Crystal record: CsScMnI6 (P312)

This crystal was built from CsScMnBr6 (P312) by replacing Br by I.

How was it computed?
Structure relaxed by HSE06 in the program VASP. Relaxed separately: r2SCAN (VASP) and the machine-learned potential PET-OMat-S.

Computing times, on virtual CPUs of a shared Intel Xeon server
Method | k-points | One run
HSE06 (VASP) | 3×3×2 | not given
r2SCAN (VASP) | 4×4×3 | not given
MS1 (VASP) | 4×4×3 | not given
DD-r2SCANH (VASP) | 3×3×2 | not given
HSE06+BSE (VASP) | 4×4×3 | not given
PET-OMat-S | n/a | under 1 s on 1 CPU
PBEsol+DMFT (w2dynamics) | 6×6×4 | 20 min on 8 CPUs
One run is the wall time to compute the 9-atom cell from scratch, at fixed geometry with those k-points, plus any analysis of its bands, orbitals and charges, which differs between methods. One run of DD-r2SCANH (VASP) leaves out the run for its permittivity. Semilocal runs correct the energies, forces and stresses of HSE06 (VASP) for a coarse k-mesh, and a single run's time leaves them out. The time of a method with +BSE in its name includes its semilocal bands and screening, but not the run whose gap it borrows. DMFT's k-points and times are for primitive cells, which can have fewer atoms, and one run covers its bands and all the iterations of its loop.

Spin-orbit coupling is left out of the properties listed below, though the crystal holds I. The formation energy's elemental references include the I2 molecule and antiferromagnetic fcc Mn. The HSE06 k-mesh is coarse, which can put its gap about 0.05 eV off. The spins were started parallel, and another order may lie lower.

Where are the atoms?
The crystal is trigonal (P312). Its primitive cell in extended XYZ format, in Å:
9
Lattice="7.5192 0 0 -3.7596 6.5118 0 0 0 8.8018" pbc="T T T"
Sc 3.76 2.171 4.401
Mn 0 4.341 4.401
I 2.771 0.018 6.063
I 6.118 2.391 6.063
I 2.39 4.103 6.063
I 5.129 4.103 2.739
I 4.748 0.018 2.739
I 1.402 2.391 2.739
Cs 0 0 0

What does the calculation predict?
Band gap (eV): HSE06 gives 3.25, r2SCAN gives 2.29
Formation energy (eV/atom): HSE06 gives −1.415, r2SCAN gives −1.471, PET-OMat-S gives −1.199
Spin moment per atom (μB): HSE06 gives 0.56, r2SCAN gives 0.56
Volume per atom (Å³): HSE06 gives 47.89, r2SCAN gives 47.45, PET-OMat-S gives 48.21
Bulk modulus (GPa): PET-OMat-S gives 10
Harmonic-mean electron mass (m_e): r2SCAN gives 1.826

The hybrid DD-r2SCANH in the program VASP disagrees on the band gap, giving 4.31 eV. Dynamical mean-field theory (PBEsol+DMFT in w2dynamics; U = 6.8 eV and J = 0.76 eV on Mn d; a static U of 3 eV on I p) describes the paramagnet at 600 K. Such results depend on U and J, and a gap is typically 0.6 eV off. The paramagnet is an insulator, whose states are 14% Mn d just below the gap and 0% just above. It has a gap of about 2.1 eV and unscreened d moments of up to 4.9 μB. Excitons were added by the Bethe-Salpeter equation (HSE06+BSE, in VASP), on r2SCAN bands moved rigidly to the gap of HSE06. In tests, such excitons' binding energies lay 10 to 90% above those of published calculations. The ions are held still. In a polar crystal their screening weakens the real binding, at times severalfold if it is well under 1 eV. In a magnet the binding energy is rough, and excitons that flip a spin are left out. HSE06's gap is often 1 to 3 eV too narrow in a wide-gap crystal, and about 1 eV in a thin film, which puts the excitons too low by as much, and an index up to 15% too high. In HSE06+BSE, the lowest direct exciton's binding energy is 1.07 eV and the lowest bright exciton's energy is 2.45 eV. The binding energy counts from the smallest direct gap, and that exciton is dark or weak.

What is known of its stability?
At 0 K, PET-OMat-S finds no imaginary vibration in a supercell of 72 atoms.